Relaxed structures: MgZnO2

One point defect at a time was put into MgZnO2: Mg vacancy; Zn-on-Mg antisite; Mg-on-Zn antisite. The perfect cell has 32 atoms. Its lattice was held, and the atoms relaxed.

MgZnO2 (P-4m2), relaxed in r2SCAN+rVV10:
{"group": "P-4m2", "cell": {"a": 3.225, "c": 9.029}, "sites": [["Mg", "2g", 0, 0.5, 0.1258], ["O", "1b", 0.5, 0.5, 0], ["O", "1c", 0.5, 0.5, 0.5], ["O", "2e", 0, 0, 0.249], ["Zn", "2g", 0, 0.5, 0.6251]]}

A neutral Mg vacancy in MgZnO2 (P-4m2), 32-atom cell, spin-polarized, relaxed in r2SCAN:
{"group": "Imm2", "cell": {"a": 6.465, "b": 6.465, "c": 18.104}, "sites": [["Mg", "2a", 0, 0, 0.4434], ["Mg", "2a", 0, 0, 0.9288], ["Mg", "2b", 0, 0.5, 0.9367], ["Mg", "8e", 0.2427, 0.2544, 0.065], ["O", "4c", 0.1969, 0, 0.0095], ["O", "4c", 0.2446, 0.5, 0.7463], ["O", "4c", 0.2448, 0, 0.7518], ["O", "4c", 0.2455, 0.5, 0.0014], ["O", "4d", 0, 0.2103, 0.3668], ["O", "4d", 0, 0.2475, 0.6222], ["O", "4d", 0, 0.2553, 0.873], ["O", "4d", 0, 0.2571, 0.1295], ["Zn", "2a", 0, 0, 0.187], ["Zn", "2a", 0, 0, 0.6869], ["Zn", "2b", 0, 0.5, 0.1928], ["Zn", "2b", 0, 0.5, 0.6833], ["Zn", "8e", 0.2492, 0.2552, 0.8108]]}

A neutral Mg vacancy in MgZnO2 (P-4m2), 32-atom cell, spin-polarized, relaxed in PBEsol (doubtful):
{"group": "Imm2", "cell": {"a": 6.475, "b": 6.475, "c": 18.079}, "sites": [["Mg", "2a", 0, 0, 0.4413], ["Mg", "2a", 0, 0, 0.9294], ["Mg", "2b", 0, 0.5, 0.9362], ["Mg", "8e", 0.244, 0.2535, 0.0647], ["O", "4c", 0.2006, 0, 0.0091], ["O", "4c", 0.2451, 0, 0.7514], ["O", "4c", 0.2455, 0.5, 0.7469], ["O", "4c", 0.2463, 0.5, 0.001], ["O", "4d", 0, 0.2184, 0.3671], ["O", "4d", 0, 0.248, 0.6234], ["O", "4d", 0, 0.2548, 0.872], ["O", "4d", 0, 0.2564, 0.1297], ["Zn", "2a", 0, 0, 0.187], ["Zn", "2a", 0, 0, 0.6871], ["Zn", "2b", 0, 0.5, 0.1922], ["Zn", "2b", 0, 0.5, 0.6843], ["Zn", "8e", 0.2485, 0.2463, 0.3114]]}

A neutral Mg vacancy in MgZnO2 (P-4m2), 32-atom cell, spin-polarized, relaxed in r2SCAN+rVV10:
{"group": "Imm2", "cell": {"a": 6.45, "b": 6.45, "c": 18.058}, "sites": [["Mg", "2a", 0, 0, 0.9367], ["Mg", "2b", 0, 0.5, 0.4435], ["Mg", "2b", 0, 0.5, 0.9284], ["Mg", "8e", 0.2427, 0.2458, 0.065], ["O", "4c", 0.1969, 0.5, 0.0092], ["O", "4c", 0.2446, 0.5, 0.7518], ["O", "4c", 0.2447, 0, 0.7463], ["O", "4c", 0.2453, 0, 0.0014], ["O", "4d", 0, 0.2429, 0.1296], ["O", "4d", 0, 0.2444, 0.8729], ["O", "4d", 0, 0.2523, 0.6221], ["O", "4d", 0, 0.2888, 0.3671], ["Zn", "2a", 0, 0, 0.1928], ["Zn", "2a", 0, 0, 0.6834], ["Zn", "2b", 0, 0.5, 0.187], ["Zn", "2b", 0, 0.5, 0.6868], ["Zn", "8e", 0.2495, 0.2449, 0.8109]]}

A neutral Zn-on-Mg antisite in MgZnO2 (P-4m2), 32-atom cell, relaxed in r2SCAN:
32
Lattice="0 6.4646 0 -6.4646 0 0 3.2323 3.2323 9.0518" pbc="T T T"
O -4.848 1.614 0
O -1.616 1.597 0.009
O -4.848 4.85 0
O -1.616 4.867 0.009
Mg -3.235 1.619 1.137
Mg 0.003 1.619 1.137
Mg -3.235 4.845 1.137
Mg 0.003 4.845 1.137
O -3.231 3.232 2.254
O -0.001 3.232 2.254
O -3.232 6.465 2.25
O 0 6.465 2.25
Zn -4.848 3.232 3.393
Zn -1.616 3.232 3.397
Zn -4.848 6.465 3.39
Zn -1.616 6.465 3.391
O -4.848 1.615 4.523
O -4.848 4.849 4.523
O -1.616 4.851 4.527
O -1.616 8.078 4.527
Zn -3.236 4.848 5.657
Zn 0.004 4.848 5.657
Zn -3.236 8.081 5.657
Zn 0.004 8.081 5.657
O -3.229 3.232 6.794
O -0.003 3.232 6.794
O -3.228 6.465 6.796
O -0.004 6.465 6.796
Mg -1.616 3.232 7.912
Mg 1.616 3.232 7.896
Mg -1.616 6.465 7.924
Zn 1.616 6.465 7.934

A neutral Zn-on-Mg antisite in MgZnO2 (P-4m2), 32-atom cell, relaxed in PBEsol:
32
Lattice="0 6.475 0 -6.475 0 0 3.2375 3.2375 9.0396" pbc="T T T"
O -4.856 1.617 0
O -1.619 1.602 0.006
O -4.856 4.858 0
O -1.619 4.873 0.006
Mg -3.24 1.623 1.141
Mg 0.003 1.623 1.141
Mg -3.24 4.852 1.141
Mg 0.003 4.852 1.141
O -3.236 3.237 2.263
O -0.002 3.237 2.263
O -3.236 6.475 2.256
O -0.001 6.475 2.256
Zn -4.856 3.237 3.392
Zn -1.619 3.237 3.4
Zn -4.856 6.475 3.386
Zn -1.619 6.475 3.39
O -4.856 1.617 4.516
O -4.856 4.858 4.516
O -1.619 4.86 4.523
O -1.619 8.09 4.523
Zn -3.243 4.857 5.647
Zn 0.006 4.857 5.647
Zn -3.243 8.093 5.647
Zn 0.006 8.093 5.647
O -3.234 3.237 6.773
O -0.003 3.237 6.773
O -3.24 6.475 6.782
O 0.002 6.475 6.782
Mg -1.619 3.237 7.895
Mg 1.619 3.237 7.877
Mg -1.619 6.475 7.907
Zn 1.619 6.475 7.924

A neutral Zn-on-Mg antisite in MgZnO2 (P-4m2), 32-atom cell, relaxed in r2SCAN+rVV10:
32
Lattice="0 6.4497 0 -6.4497 0 0 3.2248 3.2248 9.0288" pbc="T T T"
O -4.837 1.611 0
O -1.612 1.593 0.009
O -4.837 4.839 0
O -1.612 4.856 0.009
Mg -3.228 1.615 1.135
Mg 0.003 1.615 1.135
Mg -3.228 4.834 1.135
Mg 0.003 4.834 1.135
O -3.224 3.225 2.249
O -0.001 3.225 2.249
O -3.225 6.45 2.245
O 0 6.45 2.245
Zn -4.837 3.225 3.384
Zn -1.612 3.225 3.389
Zn -4.837 6.45 3.381
Zn -1.612 6.45 3.383
O -4.837 1.612 4.512
O -4.837 4.838 4.512
O -1.612 4.839 4.516
O -1.612 8.06 4.516
Zn -3.229 4.837 5.643
Zn 0.004 4.837 5.643
Zn -3.229 8.063 5.643
Zn 0.004 8.063 5.643
O -3.222 3.225 6.777
O -0.003 3.225 6.777
O -3.22 6.45 6.779
O -0.005 6.45 6.779
Mg -1.612 3.225 7.892
Mg 1.612 3.225 7.876
Mg -1.612 6.45 7.903
Zn 1.612 6.45 7.913

A neutral Zn-on-Mg antisite in MgZnO2 (P-4m2), 32-atom cell, relaxed in HSE06:
32
Lattice="0 6.4732 0 -6.4732 0 0 3.2366 3.2366 9.0807" pbc="T T T"
O -4.855 1.617 0.001
O -1.618 1.599 0.011
O -4.855 4.857 0.001
O -1.618 4.874 0.011
Mg -3.24 1.62 1.137
Mg 0.003 1.62 1.137
Mg -3.24 4.853 1.137
Mg 0.003 4.853 1.137
O -3.236 3.237 2.253
O 0 3.237 2.253
O -3.237 6.473 2.251
O 0.001 6.473 2.251
Zn -4.855 3.237 3.399
Zn -1.618 3.237 3.401
Zn -4.855 6.473 3.398
Zn -1.618 6.473 3.398
O -4.855 1.618 4.538
O -4.855 4.855 4.538
O -1.618 4.856 4.54
O -1.618 8.09 4.54
Zn -3.239 4.853 5.679
Zn 0.003 4.853 5.679
Zn -3.239 8.093 5.679
Zn 0.003 8.093 5.679
O -3.234 3.237 6.825
O -0.002 3.237 6.825
O -3.229 6.473 6.823
O -0.008 6.473 6.823
Mg -1.618 3.237 7.943
Mg 1.618 3.237 7.929
Mg -1.618 6.473 7.953
Zn 1.618 6.473 7.962

A neutral Mg-on-Zn antisite in MgZnO2 (P-4m2), 32-atom cell, relaxed in r2SCAN:
32
Lattice="0 6.4646 0 -6.4646 0 0 3.2323 3.2323 9.0518" pbc="T T T"
O -4.848 1.617 0.001
O -4.848 4.848 0.001
Mg -3.229 1.614 1.137
Mg -0.003 1.614 1.137
Mg -3.229 4.85 1.137
Mg -0.003 4.85 1.137
O -3.234 3.232 2.253
O 0.002 3.232 2.253
O -3.251 6.465 2.259
O 0.018 6.465 2.259
Zn -4.848 3.232 3.406
Zn -1.616 3.232 3.392
Mg -4.848 6.465 3.413
Zn -1.616 6.465 3.373
O -1.616 4.851 4.522
O 1.616 4.853 4.527
O -1.616 8.078 4.522
O 1.616 8.076 4.527
Zn -3.232 4.844 5.659
Zn -0.001 4.844 5.659
Zn -3.232 8.085 5.659
Zn -0.001 8.085 5.659
O -3.23 3.232 6.801
O -0.002 3.232 6.801
O -3.232 6.465 6.796
O -0.001 6.465 6.796
Mg -1.616 3.232 7.916
Mg 1.616 3.232 7.911
Mg -1.616 6.465 7.913
Mg 1.616 6.465 7.91
O 1.616 4.848 9.048
O 1.616 8.081 9.048

A neutral Mg-on-Zn antisite in MgZnO2 (P-4m2), 32-atom cell, relaxed in PBEsol:
32
Lattice="0 6.475 0 -6.475 0 0 3.2375 3.2375 9.0396" pbc="T T T"
O -4.856 1.62 0.001
O -4.856 4.855 0.001
Mg -3.233 1.617 1.139
Mg -0.005 1.617 1.139
Mg -3.233 4.858 1.139
Mg -0.005 4.858 1.139
O -3.239 3.237 2.26
O 0.002 3.237 2.26
O -3.254 6.475 2.263
O 0.017 6.475 2.263
Zn -4.856 3.237 3.404
Zn -1.619 3.237 3.39
Mg -4.856 6.475 3.418
Zn -1.619 6.475 3.369
O 1.619 1.621 4.527
O -1.619 4.859 4.515
O 1.619 4.854 4.527
O -1.619 8.091 4.515
Zn -3.235 4.85 5.649
Zn -0.002 4.85 5.649
Zn -3.235 8.1 5.649
Zn -0.002 8.1 5.649
O -3.233 3.237 6.784
O -0.004 3.237 6.784
O -3.236 6.475 6.775
O -0.002 6.475 6.775
Mg -1.619 3.237 7.903
Mg 1.619 3.237 7.893
Mg -1.619 6.475 7.896
Mg 1.619 6.475 7.89
O 1.619 4.857 9.034
O 1.619 8.093 9.034

A neutral Mg-on-Zn antisite in MgZnO2 (P-4m2), 32-atom cell, relaxed in r2SCAN+rVV10:
32
Lattice="0 6.4497 0 -6.4497 0 0 3.2248 3.2248 9.0288" pbc="T T T"
O -4.837 1.613 0
O -4.837 4.837 0
Mg -3.222 1.61 1.134
Mg -0.003 1.61 1.134
Mg -3.222 4.839 1.134
Mg -0.003 4.839 1.134
O -3.227 3.225 2.247
O 0.002 3.225 2.247
O -3.244 6.45 2.254
O 0.019 6.45 2.254
Zn -4.837 3.225 3.397
Zn -1.612 3.225 3.384
Mg -4.837 6.45 3.404
Zn -1.612 6.45 3.365
O -1.612 4.84 4.51
O 1.612 4.842 4.516
O -1.612 8.059 4.51
O 1.612 8.057 4.516
Zn -3.224 4.833 5.644
Zn -0.001 4.833 5.644
Zn -3.224 8.066 5.644
Zn -0.001 8.066 5.644
O -3.223 3.225 6.783
O -0.002 3.225 6.783
O -3.224 6.45 6.779
O -0.001 6.45 6.779
Mg -1.612 3.225 7.896
Mg 1.612 3.225 7.89
Mg -1.612 6.45 7.892
Mg 1.612 6.45 7.889
O 1.612 4.837 9.025
O 1.612 8.062 9.025

A neutral Mg-on-Zn antisite in MgZnO2 (P-4m2), 32-atom cell, relaxed in HSE06:
32
Lattice="0 6.4732 0 -6.4732 0 0 3.2366 3.2366 9.0807" pbc="T T T"
O -4.855 1.618 0
O -4.855 4.855 0
Mg -3.234 1.616 1.136
Mg -0.002 1.616 1.136
Mg -3.234 4.857 1.136
Mg -0.002 4.857 1.136
O -3.238 3.237 2.253
O 0.002 3.237 2.253
O -3.256 6.473 2.261
O 0.019 6.473 2.261
Zn -4.855 3.237 3.411
Zn -1.618 3.237 3.398
Mg -4.855 6.473 3.417
Zn -1.618 6.473 3.382
O -4.855 4.862 4.538
O -1.618 4.857 4.537
O -4.855 8.084 4.538
O -1.618 8.089 4.537
Zn -3.237 4.852 5.68
Zn 0.001 4.852 5.68
Zn -3.237 8.095 5.68
Zn 0.001 8.095 5.68
O -3.235 3.237 6.829
O -0.001 3.237 6.829
O -3.236 6.473 6.826
O 0 6.473 6.826
Mg -1.618 3.237 7.945
Mg 1.618 3.237 7.942
Mg -1.618 6.473 7.943
Mg 1.618 6.473 7.942
O 1.618 4.854 9.079
O 1.618 8.092 9.079
